Relaxed structures: NbW3S4Se4

Sheets with different numbers of (0001) layers were taken from layered NbW3S4Se4, stacked as in the bulk. Each sheet stands free in vacuum, and its atoms and in-plane lattice relaxed.

A sheet of NbW3S4Se4 (R3m), 1 layer, relaxed in PBE+D3(BJ) (VASP):
12
Lattice="6.5421 0 0 -3.2711 5.6656 0 0 0 16.2379" pbc="T T F"
S -0.027 1.873 6.493
S 3.298 1.873 6.493
S -1.636 4.721 6.517
S 1.636 4.753 6.493
W 3.281 0.006 8.022
W 6.532 0.006 8.022
Nb 1.636 2.833 8.014
W 4.907 2.821 8.022
Se -0.016 1.879 9.743
Se 3.287 1.879 9.743
Se -1.636 4.721 9.716
Se 1.636 4.74 9.743

A sheet of NbW3S4Se4 (R3m), 2 layers, relaxed in PBE+D3(BJ) (VASP):
24
Lattice="6.5278 0 0 -3.2639 5.6533 0 0 0 22.2711" pbc="T T F"
S -0.028 1.868 6.467
S 3.292 1.868 6.467
S -1.632 4.711 6.494
S 1.632 4.744 6.467
W 3.274 0.006 8.009
W 6.518 0.006 8.009
Nb 1.632 2.827 7.998
W 4.896 2.815 8.009
Se -0.014 1.876 9.724
Se 3.278 1.876 9.724
Se -1.632 4.711 9.699
Se 1.632 4.727 9.724
S -1.632 2.855 12.547
S -3.239 5.639 12.547
S -0.025 5.639 12.547
S 1.632 2.827 12.574
W 1.632 0.93 14.07
Nb 4.896 0.942 14.065
W -0.01 3.775 14.07
W 3.274 3.775 14.07
Se -1.632 2.846 15.798
Se 1.632 2.827 15.768
Se -3.247 5.643 15.798
Se -0.017 5.643 15.798
